In6Sn (C2/m)

The starting structure is that of In (I4/mmm), with 1/7 of the In replaced by Sn in one ordered arrangement.

VASP relaxed the cell in PBEsol, with PBE PAW potentials (In_d, Sn_d), a 450 eV cutoff, Gaussian smearing of 0.1 eV.

Computing times, on virtual CPUs of a shared server
Method | k-points | Work | Runs | Total CPU time
PBEsol (VASP) | 11×7×7 | 6 cells of 7 atoms, relaxed | 32 | 4.3 h
SCAN (VASP) | 11×7×7 | 6 cells of 7 atoms, fixed geometry | 6 | 13 h
This crystal was computed as one of a series. A total includes any relaxation, mostly from another method's geometry, and further runs for band edges, spin states, other properties or references, whose cells and meshes can differ.

The density of states is a broadened average over interpolated bands, and can be 20% or more from the value at the Fermi level itself. The k-mesh alone can make changes of about 3% in the density of states, so its trend here is hardly resolved. A review of the runs doubts the density of states, as the k-mesh, or the interpolation on it, may be too coarse.

data_In6Sn
_symmetry_space_group_name_H-M 'C2/m'
_symmetry_Int_Tables_number 12
_cell_length_a 22.479
_cell_length_b 4.962
_cell_length_c 3.243
_cell_angle_alpha 90
_cell_angle_beta 94.52
_cell_angle_gamma 90
loop_
_atom_site_label
_atom_site_fract_x
_atom_site_fract_y
_atom_site_fract_z
In1 0.2141 0 0.2154
In2 0.0717 0 0.0786
In3 0.3562 0 0.3482
Sn1 0 0.5 0.5

The machine-learned potential MACE-MPA-0 relaxes the crystal into a higher symmetry, or very nearly so.

Property | PBEsol
Formation energy (eV/atom) | −0.004
Volume per atom (Å³) | 25.76
Density of states at E_F (states/eV per atom) | 0.44

It has no band gap in PBEsol, and the states at the Fermi level are mainly In p and In s.